Zr2Ta3Si4 (P21/c)

This crystal was built from Hf2Ta3Si4 (P21/c) by replacing Hf by Ti, then replacing Ti by Zr.

Method
The geometry is from r2SCAN (our DFT code, 500 eV cutoff) under symmetry constraints. Values from the hybrid HSE06 (our DFT code) and the machine-learned potential MACE-MPA-0 follow a separate relaxation.

Computing times, on virtual CPUs of a shared AMD EPYC server
Method | k-points | One run
r2SCAN (our DFT code) | 5×5×5 | 2.4 min on 1 CPU
r2SCAN (VASP) | 5×5×5 | not given
rMS-RPBEl (VASP) | 5×5×5 | not given
r2SCAN+SOC (our DFT code) | 5×5×5 | 3.2 min on 4 CPUs
HSE06 (our DFT code) | 5×5×5 | 2.3 min on 12 CPUs
HSE12s (our DFT code) | 5×5×5 | 2.7 min on 12 CPUs
MACE-MPA-0 | n/a | under 1 s on 1 CPU
One run is the wall time to compute the 18-atom cell from scratch, at fixed geometry with those k-points, plus any analysis of its bands, orbitals and charges, which differs between methods.

HSE06 tends to make a metal's bands too wide and its moments too large, so a GGA is often nearer to measurement. The density of states is a broadened average over interpolated bands, and can be 20% or more from the value at the Fermi level itself.

Structure
The crystal is monoclinic (P21/c). Its primitive cell in POSCAR format:
Zr2Ta3Si4
1.0
6.8557 0 0.0079
0 6.8497 0
-2.2149 0 6.3225
Si Zr Ta
8 4 6
Direct
0.0093 0.6258 0.1291
0.9907 0.3742 0.8709
0.9907 0.1258 0.3709
0.0093 0.8742 0.6291
0.4237 0.0348 0.1433
0.5763 0.9652 0.8567
0.5763 0.5348 0.3567
0.4237 0.4652 0.6433
0.3114 0.6707 0.9386
0.6886 0.3293 0.0614
0.6886 0.1707 0.5614
0.3114 0.8293 0.4386
0 0.5 0.5
0 0 0
0.2483 0.1765 0.7538
0.7517 0.8235 0.2462
0.7517 0.6765 0.7462
0.2483 0.3235 0.2538

Properties
Property | Method and value
Formation energy (eV/atom) | r2SCAN gives −0.867, HSE06 gives −0.930, MACE-MPA-0 gives −0.811
Volume per atom (Å³) | r2SCAN gives 16.50, HSE06 gives 16.41, MACE-MPA-0 gives 16.81
Bulk modulus (GPa) | MACE-MPA-0 gives 193
Density of states within 0.4 eV of E_F (states/eV per atom) | r2SCAN gives 0.33, HSE06 gives 0.28

It has no band gap in r2SCAN, and the states at the Fermi level are mainly Ta d and Zr d. It has none in HSE06 or HSE12s either.

Stability
At 0 K, MACE-MPA-0 finds no imaginary vibration at the zone centre.